Orthorhombic Hf2ZrWN4 from first principles

Hf2ZrWN4 was built from Hf2ZrTaN4 (Pmm2; itself made from HfN by substitution) by replacing Ta by W.

How was it computed?
Our DFT code relaxed the cell in r2SCAN, with our DFT code's soft PAW datasets, plane waves to 500 eV, Gaussian smearing of 0.1 eV. A copy was also relaxed with PBEsol (our DFT code).

Computing times, on virtual CPUs of a shared AMD EPYC server
Method | k-points | One run
r2SCAN (our DFT code) | 11×6×7 | 91 s on 1 CPU
PBEsol (our DFT code) | 11×6×7 | 57 s on 1 CPU
TM (VASP) | 11×6×7 | not given
r2SCAN+SOC (our DFT code) | 11×6×7 | 2.3 min on 2 CPUs
HSE06 (our DFT code) | 9×5×6 | 78 s on 4 CPUs
HISS (our DFT code) | 9×5×6 | 74 s on 4 CPUs
One run is the wall time to compute the 8-atom cell from scratch, at fixed geometry with those k-points, plus any analysis of its bands, orbitals and charges, which differs between methods.

The resistivity is only the part that phonons cause in a perfect, ordered crystal, by the Boltzmann equation with harmonic phonons and no thermal expansion. In tests, half of 74 compounds measured 1.1 to 2 times r2SCAN's value, or 1.2 to 2.1 times PBEsol's, in part from their defects. A quarter measured more, carbides often several times as much, and a few about a third less than was computed. Spin-orbit coupling is left out, and can matter with Hf or W: in tests with Ta, W, Re, Ir and Pt, leaving it out put the resistivity 4 to 36% low. The mean over directions is the inverse of the mean conductivity, and is near a polycrystal's value.

Where are the atoms?
The crystal is orthorhombic (Pmm2). Its primitive cell in fractional coordinates:
a, b, c = 3.054, 5.56, 5.299 Å; α, β, γ = 90°, 90°, 90°
N 0.5 0.7401 0.005
N 0.5 0.2599 0.005
N 0 0.7415 0.4961
N 0 0.2585 0.4961
Zr 0.5 0 0.3335
Hf 0 0 0.8314
Hf 0.5 0.5 0.6666
W 0 0.5 0.1662

What does the calculation predict?
Property | Method and value
Formation energy (eV/atom) | r2SCAN gives −1.417, PBEsol gives −1.438
Volume per atom (Å³) | r2SCAN gives 11.24, PBEsol gives 11.04
Resistivity from phonons at 300 K (mean over directions), in μΩ cm | r2SCAN gives 47.8, PBEsol gives 34.5
Bulk modulus (GPa) | PBEsol gives 300

It has no band gap in r2SCAN. It has none in HSE06 or HISS either.

What is known of its stability?
At 0 K, r2SCAN finds no imaginary vibration in a supercell of 128 atoms.